Trigonal ZnRuAs2 from first principles

The starting structure is that of InP (F-43m), with In replaced by equal parts of Zn and Ru and P replaced by As in one ordered arrangement.

How was it computed?
Structure relaxed by PBEsol in the program Quantum ESPRESSO. Also run on that structure: LAK (VASP). Relaxed separately: the machine-learned potential MACE-MPA-0 and optB88-vdW (VASP).

Computing times, on virtual CPUs of a shared server
Method | k-points | One run
PBEsol (Quantum ESPRESSO) | 11×11×11 | 2.5 min on 6 CPUs
optB88-vdW (VASP) | 11×11×11 | not given
LAK (VASP) | 11×11×11 | not given
MACE-MPA-0 | n/a | under 1 s on 1 CPU
One run is the wall time to compute the 4-atom cell from scratch, at fixed geometry with those k-points, plus any analysis of its bands, orbitals and charges, which differs between methods.

A machine-learned potential finds that this structure, once disturbed, distorts and gains at least 124 meV per atom. The density of states is a broadened average over interpolated bands, and can be 20% or more from the value at the Fermi level itself. The Fermi velocity is from interpolated bands, which at times puts it 10 to 20% too low.

What does the calculation predict?
Property | Method and value
Formation energy (eV/atom) | PBEsol gives 0.219, MACE-MPA-0 gives 0.094, optB88-vdW gives 0.144
Volume per atom (Å³) | PBEsol gives 21.04, MACE-MPA-0 gives 22.00, optB88-vdW gives 21.99
Bulk modulus (GPa) | MACE-MPA-0 gives 64
Density of states at E_F (states/eV per atom) | PBEsol gives 0.74, LAK gives 0.66, optB88-vdW gives 0.77
Mean Fermi velocity (10⁵ m/s) | PBEsol gives 3.8, LAK gives 4.0, optB88-vdW gives 3.6

It has no band gap in PBEsol, and the states at the Fermi level are mainly Ru d and As p.

What is known of its stability?
At 0 K, MACE-MPA-0 finds it unstable, with imaginary vibration in a supercell of 16 atoms (down to 57i cm⁻¹). In PBEsol it is unstable against its elements.

Where are the atoms?
The crystal is trigonal (R3m). Its primitive cell in POSCAR format:
ZnRuAs2
1.0
1.9503 3.3781 0
-1.9503 3.3781 0
0 -2.2521 6.387
Zn As Ru
1 2 1
Direct
0.5008 0.5008 0.5025
0.8785 0.8785 0.6356
0.37 0.37 0.11
0.0007 0.0007 0.002